Relaxed structures: In2AsSb

One point defect at a time was put into strained In2AsSb: In vacancy (next to 3 As and 1 Sb); Sb vacancy; In-on-Sb antisite. The perfect cell has 36 atoms. Its lattice was held, and the atoms relaxed.

In2AsSb (P3m1), under +1% of biaxial strain in the (0001) plane, relaxed in PBE (VASP):
{"group": "P3m1", "cell": {"a": 4.571, "c": 7.413}, "sites": [["As", "1a", 0, 0, 0.123], ["In", "1a", 0, 0, 0.4858], ["In", "1b", "1/3", "2/3", 0.0146], ["Sb", "1b", "1/3", "2/3", 0.6256]]}

A neutral In vacancy (next to 3 As and 1 Sb) in In2AsSb (P3m1), under +1% of biaxial strain in the (0001) plane, 36-atom cell, relaxed in PBE (VASP):
{"group": "R3m", "cell": {"a": 13.712, "c": 22.238}, "sites": [["As", "9b", 0.1048, 0.2095, 0.9236], ["As", "9b", 0.1108, 0.5554, 0.2634], ["As", "9b", 0.111, 0.222, 0.263], ["In", "3a", 0, 0, 0.2263], ["In", "3a", 0, 0, 0.5615], ["In", "9b", 0.1045, 0.2091, 0.7181], ["In", "9b", 0.1089, 0.5545, 0.0503], ["In", "9b", 0.1098, 0.5549, 0.7097], ["In", "18c", 0.0006, 0.3396, 0.5633], ["Sb", "3a", 0, 0, 0.0952], ["Sb", "3a", 0, 0, 0.4315], ["Sb", "3a", 0, 0, 0.7852], ["Sb", "18c", 0.0027, 0.3347, 0.765]]}

A neutral Sb vacancy in In2AsSb (P3m1), under +1% of biaxial strain in the (0001) plane, 36-atom cell, relaxed in PBE (VASP):
{"group": "R3m", "cell": {"a": 13.712, "c": 22.238}, "sites": [["As", "9b", 0.1064, 0.5532, 0.5965], ["As", "9b", 0.1082, 0.2163, 0.5979], ["As", "9b", 0.1103, 0.5552, 0.9285], ["In", "3a", 0, 0, 0.226], ["In", "3a", 0, 0, 0.5541], ["In", "3a", 0, 0, 0.9207], ["In", "9b", 0.0883, 0.1767, 0.7197], ["In", "9b", 0.1079, 0.554, 0.7186], ["In", "9b", 0.1081, 0.5541, 0.0504], ["In", "18c", 0.0003, 0.3284, 0.5587], ["Sb", "3a", 0, 0, 0.0957], ["Sb", "3a", 0, 0, 0.4259], ["Sb", "18c", 0.0025, 0.3237, 0.7623]]}

A neutral In-on-Sb antisite in In2AsSb (P3m1), under +1% of biaxial strain in the (0001) plane, 36-atom cell, spin-polarized, relaxed in PBE (VASP):
{"group": "R3m", "cell": {"a": 13.712, "c": 22.238}, "sites": [["As", "9b", 0.1095, 0.5548, 0.2601], ["As", "9b", 0.1108, 0.5554, 0.93], ["As", "9b", 0.1111, 0.2221, 0.9323], ["In", "3a", 0, 0, 0.2281], ["In", "3a", 0, 0, 0.5591], ["In", "3a", 0, 0, 0.7679], ["In", "3a", 0, 0, 0.8929], ["In", "9b", 0.1102, 0.2203, 0.713], ["In", "9b", 0.1104, 0.5552, 0.0511], ["In", "9b", 0.1105, 0.5552, 0.7188], ["In", "18c", 0.0001, 0.3359, 0.5611], ["Sb", "3a", 0, 0, 0.0985], ["Sb", "3a", 0, 0, 0.4298], ["Sb", "18c", 0.0005, 0.3307, 0.7647]]}
